Relaxed structures: TlGaSeTe

In TlGaSeTe, one Ga atom in 8 was replaced by Ge, Cd or Sn. All runs used one cell of 32 atoms, in which the atoms and the lattice relaxed.

TlGaSeTe (P-6m2), relaxed in PBE+D3(BJ) (GPAW):
{"group": "P-6m2", "cell": {"a": 4.136, "c": 16.303}, "sites": [["Ga", "2h", "1/3", "2/3", 0.075], ["Se", "2h", "1/3", "2/3", 0.3314], ["Te", "2i", "2/3", "1/3", 0.1516], ["Tl", "2g", 0, 0, 0.4124]]}

Ge substituting for Ga in TlGaSeTe (P-6m2), 1 in 8, relaxed in PBE+D3(BJ) (GPAW):
{"group": "P3m1", "cell": {"a": 8.259, "c": 16.363}, "sites": [["Ga", "1a", 0, 0, 0.0799], ["Ga", "3d", 0.502, 0.004, 0.0744], ["Ga", "3d", 0.5029, 0.0058, 0.9248], ["Ge", "1a", 0, 0, 0.9254], ["Se", "1a", 0, 0, 0.3301], ["Se", "1a", 0, 0, 0.6712], ["Se", "3d", 0.0006, 0.5003, 0.3304], ["Se", "3d", 0.0023, 0.5012, 0.6703], ["Te", "1c", "2/3", "1/3", 0.1537], ["Te", "1c", "2/3", "1/3", 0.8439], ["Te", "3d", 0.1663, 0.3327, 0.8471], ["Te", "3d", 0.1678, 0.3357, 0.1509], ["Tl", "1b", "1/3", "2/3", 0.412], ["Tl", "1b", "1/3", "2/3", 0.5868], ["Tl", "3d", 0.3329, 0.1665, 0.5886], ["Tl", "3d", 0.333, 0.1665, 0.4125]]}

Cd substituting for Ga in TlGaSeTe (P-6m2), 1 in 8, spin-polarized, relaxed in PBE+D3(BJ) (GPAW):
{"group": "P3m1", "cell": {"a": 8.324, "c": 16.185}, "sites": [["Cd", "1a", 0, 0, 0.9231], ["Ga", "1a", 0, 0, 0.08], ["Ga", "3d", 0.004, 0.502, 0.0751], ["Ga", "3d", 0.0083, 0.5042, 0.9222], ["Se", "1a", 0, 0, 0.3326], ["Se", "1a", 0, 0, 0.6681], ["Se", "3d", 0.0004, 0.5002, 0.3306], ["Se", "3d", 0.5001, 0.0001, 0.67], ["Te", "1c", "2/3", "1/3", 0.1481], ["Te", "1c", "2/3", "1/3", 0.8532], ["Te", "3d", 0.1684, 0.3368, 0.1545], ["Te", "3d", 0.1719, 0.3439, 0.8445], ["Tl", "1b", "1/3", "2/3", 0.4118], ["Tl", "1b", "1/3", "2/3", 0.5893], ["Tl", "3d", 0.3349, 0.1674, 0.589], ["Tl", "3d", 0.3349, 0.1675, 0.412]]}

Sn substituting for Ga in TlGaSeTe (P-6m2), 1 in 8, relaxed in PBE+D3(BJ) (GPAW):
{"group": "P3m1", "cell": {"a": 8.293, "c": 16.406}, "sites": [["Ga", "1a", 0, 0, 0.092], ["Ga", "3d", 0.5012, 0.0024, 0.0741], ["Ga", "3d", 0.5014, 0.0028, 0.9242], ["Se", "1a", 0, 0, 0.3297], ["Se", "1a", 0, 0, 0.6706], ["Se", "3d", 0.0001, 0.5, 0.331], ["Se", "3d", 0.0017, 0.5009, 0.6684], ["Sn", "1a", 0, 0, 0.9287], ["Te", "1c", "2/3", "1/3", 0.1517], ["Te", "1c", "2/3", "1/3", 0.8457], ["Te", "3d", 0.1714, 0.3427, 0.1539], ["Te", "3d", 0.1721, 0.3442, 0.8432], ["Tl", "1b", "1/3", "2/3", 0.4114], ["Tl", "1b", "1/3", "2/3", 0.586], ["Tl", "3d", 0.3318, 0.1659, 0.5878], ["Tl", "3d", 0.3324, 0.1662, 0.4121]]}
